Relaxed structures: HfZrAl

In HfZrAl, every Al atom was replaced by Ga or In. Each began in the structure of HfZrAl, and the atoms and the lattice relaxed within its symmetry.

HfZrGa (Ima2), held on the lattice of HfZrAl, relaxed in LDA (GPAW):
{"group": "Ima2", "cell": {"a": 5.185, "b": 6.713, "c": 6.719}, "sites": [["Ga", "4a", 0, 0, 0.7494], ["Hf", "4b", 0.25, 0.6508, 0.5977], ["Zr", "4b", 0.25, 0.1542, 0.403]]}
